Relaxed structures: Sn4SbAs2

In Sn4SbAs2, every Sb atom was replaced by Pb or Bi. Each began in the structure of Sn4SbAs2, and the atoms and the lattice relaxed within its symmetry.

Sn4SbAs2 (P1), relaxed in HSE06:
14
Lattice="-2.9071 2.9068 -6.1998 2.918 -2.9127 -6.2065 -5.8592 -5.8528 0.0029" pbc="T T T"
Sn -1.811 -1.656 -11.158
Sn -4.112 -4.137 -11.036
As -2.977 -5.88 -9.287
As -5.867 -2.995 -9.306
Sb 0.01 -2.875 -9.295
As -2.871 0.019 -9.308
Sn -4.715 -1.151 -7.725
Sn -1.183 -4.831 -7.591
Sn -1.171 1.174 -7.509
Sn -4.605 -6.944 -7.411
As -8.734 -2.927 -6.198
Sb -2.956 -2.939 -6.179
Sn -1.009 -1.145 -4.876
Sn -4.758 -4.75 -4.754

Sn4PbAs2 (P1), relaxed in HSE06:
14
Lattice="-3.3646 3.1109 -6.2055 2.8435 -2.8277 -5.809 -6.1039 -5.8338 -0.1198" pbc="T T T"
Sn -5.298 -3.941 -10.525
Sn -2.099 -1.263 -10.209
As -3.773 -5.383 -8.81
Sn 0.823 -1.483 -7.512
Sn -5.139 -1.281 -7.504
Sn -2.206 1.659 -7.45
Pb -2.809 -3.262 -6.966
Sn -0.587 -5.221 -5.987
As 2.482 -2.644 -5.665
Sn -0.771 0.001 -5.62
Sn -4.939 -3.945 -4.701
Pb -2.864 -0.923 -3.594
As -3.608 -5.561 -2.91
As -0.483 -2.653 -2.92

Sn4BiAs2 (P1), relaxed in HSE06:
14
Lattice="-3.2534 2.9821 -6.1052 2.8314 -3.0161 -5.9109 -6.109 -6.0193 -0.2263" pbc="T T T"
Sn -5.05 -4.514 -10.679
Sn -2.085 -1.76 -10.507
As -3.564 -5.729 -8.736
Sn 0.916 -1.711 -7.596
Sn -5.126 -1.373 -7.606
Sn -2.038 1.413 -7.453
Sn -0.865 -5.434 -6.368
Bi -3.162 -3.017 -6.21
As 2.565 -2.934 -5.817
Sn -0.602 -0.21 -5.624
Sn -5.093 -4.343 -4.507
Bi -2.832 -0.932 -3.865
As -3.43 -5.94 -3.078
As -0.315 -2.876 -3.127
